Crystal record: Sn5C4Ge (I-4)

Sn5C4Ge was derived from Si5C4Ge (I-4; itself made from SiC by substitution) by replacing Si by Sn.

The geometry is from PBE (420 eV cutoff) under symmetry constraints. Single-point runs followed with the hybrid HSE06 and r2SCAN. Values from the machine-learned potential PET-OMat-S+D3(BJ) follow a separate relaxation.

Computing times, on virtual CPUs of a shared Intel Xeon (Granite Rapids) server
Method | k-points | One run
PBE | 7×7×7 | 3.1 min on 1 CPU
r2SCAN | 7×7×7 | 1.8 min on 1 CPU
HSE06 | 4×4×4 | 4 min on 2 CPUs
PET-OMat-S+D3(BJ) | n/a | under 1 s on 1 CPU
One run is the wall time to compute the 10-atom cell from scratch, at fixed geometry with those k-points, plus any analysis of its bands, orbitals and charges, which differs between methods.

The formation energy's elemental references include diamond-cubic C.

The crystal is tetragonal (I-4). Its primitive cell in POSCAR format:
Sn5C4Ge
1.0
-4.1816 -4.1816 2.6592
4.1816 4.1816 2.6592
-4.1816 4.1816 -2.6592
C Sn Ge
4 5 1
Direct
0.6936 0.9038 0.5924
0.8988 0.3064 0.2102
0.0962 0.6886 0.7898
0.3114 0.1012 0.4076
0.25 0.75 0.5
0.4345 0.1023 0.1073
0.6729 0.5655 0.6679
0.8977 0.005 0.3321
0.995 0.3271 0.8927
0.5 0.5 0

Property | Method and value
Band gap (eV) | PBE gives 0.11, HSE06 gives 0.79, r2SCAN gives 0.31
Formation energy (eV/atom) | PBE gives 0.726, PET-OMat-S+D3(BJ) gives 0.680
Volume per atom (Å³) | PBE gives 18.60, PET-OMat-S+D3(BJ) gives 18.11
Bulk modulus (GPa) | PET-OMat-S+D3(BJ) gives 101

The PBE gap is so narrow that the bands may be crossed or inverted.

At 0 K, PET-OMat-S+D3(BJ) finds no imaginary vibration in a supercell of 80 atoms. In PBE it is unstable against its elements.